Crystal record: Ti2Pd2SiGe (P21/m)

Ti2Pd2SiGe was modelled from TiPdSi (Pnma) by making a 2 + 2 superlattice of Si and Ge (001) planes.

Structure relaxed by r2SCAN in our DFT code. Also run on that structure: AM05 (Quantum ESPRESSO). Relaxed separately: PBEsol (our DFT code) and the machine-learned potential PET-OMat-S.

Computing times, on virtual CPUs of a shared AMD EPYC server
Method | k-points | One run
r2SCAN (our DFT code) | 8×5×4 | 84 s on 1 CPU
r2SCAN (VASP) | 8×5×4 | not given
PBEsol (our DFT code) | 8×5×4 | 60 s on 1 CPU
AM05 (Quantum ESPRESSO) | 8×5×4 | not given
mBEEF (VASP) | 8×5×4 | not given
LAK (VASP) | 8×5×4 | not given
PET-OMat-S | n/a | under 1 s on 1 CPU
One run is the wall time to compute the 12-atom cell from scratch, at fixed geometry with those k-points, plus any analysis of its bands, orbitals and charges, which differs between methods.

The density of states is a broadened average over interpolated bands, and can be 20% or more from the value at the Fermi level itself. A review of the runs doubts the density of states, as the average over energy may be far from the value at the Fermi level itself, and can even change the other way.

data_Ti2Pd2SiGe
_symmetry_space_group_name_H-M 'P21/m'
_symmetry_Int_Tables_number 11
_cell_length_a 6.372
_cell_length_b 3.799
_cell_length_c 7.478
_cell_angle_alpha 90
_cell_angle_beta 90.61
_cell_angle_gamma 90
loop_
_atom_site_label
_atom_site_fract_x
_atom_site_fract_y
_atom_site_fract_z
Ge1 0.2531 0.75 0.3731
Si1 0.2523 0.25 0.8766
Ti1 0.5336 0.25 0.3169
Ti2 0.0301 0.25 0.1752
Pd1 0.3565 0.75 0.0554
Pd2 0.1455 0.25 0.5696

Formation energy (eV/atom): r2SCAN gives −0.812, PBEsol gives −0.858, PET-OMat-S gives −0.772
Volume per atom (Å³): r2SCAN gives 15.08, PBEsol gives 14.81, PET-OMat-S gives 15.36
Bulk modulus (GPa): PBEsol gives 176, PET-OMat-S gives 156
Density of states within 0.4 eV of E_F (states/eV per atom): r2SCAN gives 0.41, PBEsol gives 0.46, AM05 gives 0.47
Shear modulus (GPa): PBEsol gives 86, PET-OMat-S gives 70
Debye temperature from elasticity (K): PBEsol gives 455, PET-OMat-S gives 411

It has no band gap in r2SCAN, and the states at the Fermi level are mainly Ti d.

At 0 K, PBEsol finds no imaginary vibration at the zone centre.